Crystal record: Pt4SO3 (I-42m)

Pt4SO3 was modelled from PtS (P42/mmc) by replacing 75% of the S by O in an ordered pattern.

How was it computed?
We optimised the atoms and lattice with plane-wave r2SCAN in VASP, keeping the symmetry. For comparison we relaxed it with PBEsol (VASP).

Computing times, on virtual CPUs of a shared AMD EPYC server
Method | k-points | One run
r2SCAN (VASP) | 7×7×7 | 3.9 min on 1 CPU
PBEsol (VASP) | 7×7×7 | 1.7 min on 1 CPU
rSCAN (VASP) | 7×7×7 | 5.5 min on 1 CPU
RPA@r2SCAN (VASP) | n/a | 2.4 h on 16 CPUs
One run is the wall time to compute the 8-atom cell from scratch, at fixed geometry with those k-points, plus any analysis of its bands, orbitals and charges, which differs between methods. The RPA's time for a cell covers about twenty starts of its program, on the primitive cell and several k-meshes, which count as one run.

The formation energy's elemental references include the S8 molecule. The thermal expansion is from quasi-harmonic theory to first order, for the perfect crystal. Against 74 measured crystals, r2SCAN's mean coefficient was typically 10% off, and one time in ten 30% or more. PBEsol's was no worse, at 9% and 21%. The phonons were computed in supercells, with k-meshes of their own and a smearing of 0.3 eV. The learned potential's expansion is only a rough guide: typically 10% off PBEsol's, and at times a third or more. A metal's electrons add a small part, which the learned potential leaves out. The heat capacity is that of harmonic phonons and any free electrons at the static lattice, with the work of expansion. Against 65 measured crystals, the heat capacity in r2SCAN or PBEsol was typically 1.5% off, and one time in ten 5% or more.

Where are the atoms?
The crystal is tetragonal (I-42m). Its primitive cell in extended XYZ format, in Å:
8
Lattice="-3.1965 3.1965 0 -3.1965 -3.1965 0 3.1965 0 5.5706" pbc="T T T"
O 0 0 1.393
O 0 0 4.222
O -3.196 0 4.134
S -3.196 0 1.393
Pt 0 -1.633 5.54
Pt 0 1.633 5.54
Pt 1.563 0 2.816
Pt -1.563 0 2.816

What is known of its stability?
At 0 K, r2SCAN finds no imaginary vibration at the zone centre. Its r2SCAN energy of mixing from PtS and PtO in the P42/mmc structure is +7 meV/atom. The RPA's numerical error is about 5 meV per atom in a crystal with a clear gap and 15 in one without, or at times three times that, so it doesn't resolve smaller differences. In RPA@r2SCAN (VASP), at the r2SCAN geometry, this crystal's formation energy from the elements is −0.351 eV/atom, and its energy of mixing from PtS and PtO in the P42/mmc structure is 26.4 meV/atom.

What does the calculation predict?
Formation energy (eV/atom): r2SCAN gives −0.436, PBEsol gives −0.336
Volume per atom (Å³): r2SCAN gives 14.23, PBEsol gives 13.95
Mean linear thermal expansion coefficient at 300 K (10⁻⁶/K): r2SCAN gives 4.65, PBEsol gives 4.66
Heat capacity at constant pressure at 300 K (J/(K·mol of atoms)): r2SCAN gives 20.1, PBEsol gives 20.2

It has no band gap in r2SCAN, and the states at the Fermi level are mainly Pt d.